Tetragonal MgPtAl5 from first principles

The starting structure is a calculated one from the Alexandria database (agm002375820).

How was it computed?
The geometry is from r2SCAN (our DFT code, 500 eV cutoff) under symmetry constraints. Values from PBEsol (our DFT code) and the machine-learned potential MACE-MPA-0 follow a separate relaxation.

Computing times, on virtual CPUs of a shared AMD EPYC server
Method | k-points | One run
r2SCAN (our DFT code) | 9×9×5 | 30 s on 1 CPU
r2SCAN (GPAW) | 9×9×5 | not given
PBEsol (our DFT code) | 9×9×5 | 17 s on 1 CPU
r2SCAN+rVV10 (VASP) | 9×9×5 | not given
r2SCAN-L (VASP) | 9×9×5 | not given
HSE06 (our DFT code) | 7×7×4 | 39 s on 2 CPUs
HISS (our DFT code) | 7×7×4 | 38 s on 2 CPUs
MACE-MPA-0 | n/a | under 1 s on 1 CPU
One run is the wall time to compute the 7-atom cell from scratch, at fixed geometry with those k-points, plus any analysis of its bands, orbitals and charges, which differs between methods.

The density of states is a broadened average over interpolated bands, and can be 20% or more from the value at the Fermi level itself. A review of the runs doubts the density of states from HSE06 (our DFT code) and HISS (our DFT code), as the k-mesh, or the interpolation on it, may be too coarse.

What does the calculation predict?
Property | r2SCAN | PBEsol | MACE-MPA-0
Formation energy (eV/atom) | −0.382 | −0.340 | −0.360
Volume per atom (Å³) | 17.24 | 17.28 | 17.48
Bulk modulus (GPa) | n/a | 93 | 94
Density of states at E_F (states/eV per atom) | 0.31 | 0.35 | n/a
Highest phonon at Γ (cm⁻¹) | n/a | 328 | 311

It has no band gap in r2SCAN. It has none in HSE06 or HISS either.

What is known of its stability?
At 0 K, PBEsol finds an imaginary vibration in a supercell of 126 atoms, which may only come from too few k-points.

Where are the atoms?
Tetragonal, P4/mmm (No. 123), with a = 4.227 Å, c = 6.756 Å
Mg 1a (0, 0, 0)
Al 1c (1/2, 1/2, 0), 4i (0, 1/2, 0.290)
Pt 1b (0, 0, 1/2)